Relaxed structures: Nb2AsP

Biaxial strain was applied to Nb2AsP in the (100) plane. Positive strain is tensile. Indices refer to the conventional cell of the ordered crystal (Imm2). On the tetragonal axes of the simpler crystal in which P and As aren't told apart, (100) is of the type {100}. The atoms and the rest of the lattice relaxed, so that the only stress is the imposed one.

Nb2AsP (Imm2), -1% biaxial strain in the (100) plane, relaxed in PBEsol (VASP):
{"group": "Imm2", "cell": {"a": 3.369, "b": 3.384, "c": 11.331}, "sites": [["As", "2b", 0, 0.5, 0.918], ["Nb", "2a", 0, 0, 0.2447], ["Nb", "2b", 0, 0.5, 0.5042], ["P", "2a", 0, 0, 0.6678]]}

Nb2AsP (Imm2), +1% biaxial strain in the (100) plane, relaxed in PBEsol (VASP):
{"group": "Imm2", "cell": {"a": 3.327, "b": 3.437, "c": 11.56}, "sites": [["As", "2b", 0, 0.5, 0.0831], ["Nb", "2a", 0, 0, 0.2542], ["Nb", "2b", 0, 0.5, 0.4959], ["P", "2a", 0, 0, 0.8321]]}

Nb2AsP (Imm2), +2% biaxial strain in the (100) plane, relaxed in PBEsol (VASP):
{"group": "Imm2", "cell": {"a": 3.299, "b": 3.471, "c": 11.675}, "sites": [["As", "2b", 0, 0.5, 0.0836], ["Nb", "2a", 0, 0, 0.2537], ["Nb", "2b", 0, 0.5, 0.496], ["P", "2a", 0, 0, 0.8321]]}

Nb2AsP (Imm2), +2% biaxial strain in the (100) plane, other dimensions held, relaxed in PBEsol (VASP):
{"group": "Imm2", "cell": {"a": 3.355, "b": 3.471, "c": 11.675}, "sites": [["As", "2b", 0, 0.5, 0.0831], ["Nb", "2a", 0, 0, 0.2542], ["Nb", "2b", 0, 0.5, 0.4958], ["P", "2a", 0, 0, 0.8322]]}
